Relaxed structures: TbSF

In TbSF, every F atom was replaced by H, Cl or Br. Each began in the structure of TbSF, and the atoms and the lattice relaxed within its symmetry.

TbSF (P4/nmm), spin-polarized, relaxed in PBEsol+U (our DFT code):
{"group": "P4/nmm", "origin": 2, "cell": {"a": 3.771, "c": 6.807}, "sites": [["F", "2a", 0.25, 0.75, 0], ["S", "2c", 0.25, 0.25, 0.3567], ["Tb", "2c", 0.25, 0.25, 0.7697]]}

TbSF (P4/nmm), spin-polarized, relaxed in r2SCAN (our DFT code):
{"group": "P4/nmm", "origin": 2, "cell": {"a": 3.808, "c": 6.828}, "sites": [["F", "2a", 0.25, 0.75, 0], ["S", "2c", 0.25, 0.25, 0.3537], ["Tb", "2c", 0.25, 0.25, 0.7715]]}

TbSH (P4/nmm), spin-polarized, relaxed in PBEsol (VASP):
{"group": "P4/nmm", "origin": 2, "cell": {"a": 3.735, "c": 6.363}, "sites": [["H", "2a", 0.25, 0.75, 0], ["S", "2c", 0.25, 0.25, 0.3386], ["Tb", "2c", 0.25, 0.25, 0.7866]]}

TbSH (P4/nmm), spin-polarized, relaxed in PBEsol+U (our DFT code):
{"group": "P4/nmm", "origin": 2, "cell": {"a": 3.745, "c": 6.418}, "sites": [["H", "2a", 0.25, 0.75, 0], ["S", "2c", 0.25, 0.25, 0.3395], ["Tb", "2c", 0.25, 0.25, 0.7864]]}

TbSH (P4/nmm), spin-polarized, relaxed in r2SCAN (our DFT code):
{"group": "P4/nmm", "origin": 2, "cell": {"a": 3.769, "c": 6.546}, "sites": [["H", "2a", 0.25, 0.75, 0], ["S", "2c", 0.25, 0.25, 0.3411], ["Tb", "2c", 0.25, 0.25, 0.7845]]}

TbSCl (P4/nmm), spin-polarized, relaxed in PBEsol+U (our DFT code):
{"group": "P4/nmm", "origin": 2, "cell": {"a": 4.108, "c": 7.305}, "sites": [["Cl", "2a", 0.25, 0.75, 0], ["S", "2c", 0.25, 0.25, 0.3606], ["Tb", "2c", 0.25, 0.25, 0.7332]]}

TbSCl (P4/nmm), spin-polarized, relaxed in r2SCAN (our DFT code):
{"group": "P4/nmm", "origin": 2, "cell": {"a": 4.158, "c": 7.362}, "sites": [["Cl", "2a", 0.25, 0.75, 0], ["S", "2c", 0.25, 0.25, 0.3627], ["Tb", "2c", 0.25, 0.25, 0.7327]]}

TbSBr (P4/nmm), spin-polarized, unstable to distortion according to a learned potential, relaxed in PBEsol+U (our DFT code):
{"group": "P4/nmm", "origin": 2, "cell": {"a": 4.296, "c": 7.388}, "sites": [["Br", "2a", 0.25, 0.75, 0], ["S", "2c", 0.25, 0.25, 0.3621], ["Tb", "2c", 0.25, 0.25, 0.7217]]}
